Relaxed structures: TlI

Biaxial strain was applied to TlI in the (001) plane. Positive strain is tensile. The atoms and the rest of the lattice relaxed, so that the only stress is the imposed one.

TlI (Fm-3m), relaxed in PBE:
{"group": "Fm-3m", "cell": {"a": 7.126}, "sites": [["I", "4b", 0, 0, 0.5], ["Tl", "4a", 0, 0, 0]]}

TlI (Fm-3m), -0.5% biaxial strain in the (001) plane, relaxed in PBE:
{"group": "I4/mmm", "cell": {"a": 5.014, "c": 7.136}, "sites": [["I", "2b", 0, 0, 0.5], ["Tl", "2a", 0, 0, 0]]}

TlI (Fm-3m), +0.5% biaxial strain in the (001) plane, relaxed in PBE:
{"group": "I4/mmm", "cell": {"a": 5.064, "c": 7.116}, "sites": [["I", "2b", 0, 0, 0.5], ["Tl", "2a", 0, 0, 0]]}

TlI (Fm-3m), +1% biaxial strain in the (001) plane, relaxed in PBE:
{"group": "I4/mmm", "cell": {"a": 5.089, "c": 7.107}, "sites": [["I", "2b", 0, 0, 0.5], ["Tl", "2a", 0, 0, 0]]}

TlI (Fm-3m), +1% biaxial strain in the (001) plane, other dimensions held, relaxed in PBE:
{"group": "I4/mmm", "cell": {"a": 5.089, "c": 7.126}, "sites": [["I", "2b", 0, 0, 0.5], ["Tl", "2a", 0, 0, 0]]}
